Relaxed structures: YAs

In YAs, one As atom in 16 was replaced by Ge, Sb or Te. All runs used one cell of 32 atoms, in which the atoms and the lattice relaxed.

Ge substituting for As in YAs (Fm-3m), 1 in 16, relaxed in r2SCAN (VASP):
{"group": "Im-3m", "cell": {"a": 11.655}, "sites": [["As", "6b", 0, 0, 0.5], ["As", "24h", 0, 0.2504, 0.2504], ["Ge", "2a", 0, 0, 0], ["Y", "8c", 0.25, 0.25, 0.25], ["Y", "12d", 0, 0.25, 0.5], ["Y", "12e", 0, 0, 0.2496]]}

Ge substituting for As in YAs (Fm-3m), 1 in 16, relaxed in PBEsol (GPAW):
{"group": "Im-3m", "cell": {"a": 11.497}, "sites": [["As", "6b", 0, 0, 0.5], ["As", "24h", 0, 0.2502, 0.2502], ["Ge", "2a", 0, 0, 0], ["Y", "8c", 0.25, 0.25, 0.25], ["Y", "12d", 0, 0.25, 0.5], ["Y", "12e", 0, 0, 0.2507]]}

Sb substituting for As in YAs (Fm-3m), 1 in 16, relaxed in r2SCAN (VASP):
{"group": "Im-3m", "cell": {"a": 11.702}, "sites": [["As", "6b", 0, 0, 0.5], ["As", "24h", 0, 0.2505, 0.2505], ["Sb", "2a", 0, 0, 0], ["Y", "8c", 0.25, 0.25, 0.25], ["Y", "12d", 0, 0.25, 0.5], ["Y", "12e", 0, 0, 0.2567]]}

Sb substituting for As in YAs (Fm-3m), 1 in 16, relaxed in PBEsol (GPAW):
{"group": "Im-3m", "cell": {"a": 11.544}, "sites": [["As", "6b", 0, 0, 0.5], ["As", "24h", 0, 0.2504, 0.2504], ["Sb", "2a", 0, 0, 0], ["Y", "8c", 0.25, 0.25, 0.25], ["Y", "12d", 0, 0.25, 0.5], ["Y", "12e", 0, 0, 0.2567]]}

Te substituting for As in YAs (Fm-3m), 1 in 16, relaxed in r2SCAN (VASP):
{"group": "Im-3m", "cell": {"a": 11.695}, "sites": [["As", "6b", 0, 0, 0.5], ["As", "24h", 0, 0.2498, 0.2498], ["Te", "2a", 0, 0, 0], ["Y", "8c", 0.25, 0.25, 0.25], ["Y", "12d", 0, 0.25, 0.5], ["Y", "12e", 0, 0, 0.2598]]}

Te substituting for As in YAs (Fm-3m), 1 in 16, relaxed in PBEsol (GPAW):
{"group": "Im-3m", "cell": {"a": 11.54}, "sites": [["As", "6b", 0, 0, 0.5], ["As", "24h", 0, 0.2498, 0.2498], ["Te", "2a", 0, 0, 0], ["Y", "8c", 0.25, 0.25, 0.25], ["Y", "12d", 0, 0.25, 0.5], ["Y", "12e", 0, 0, 0.2591]]}
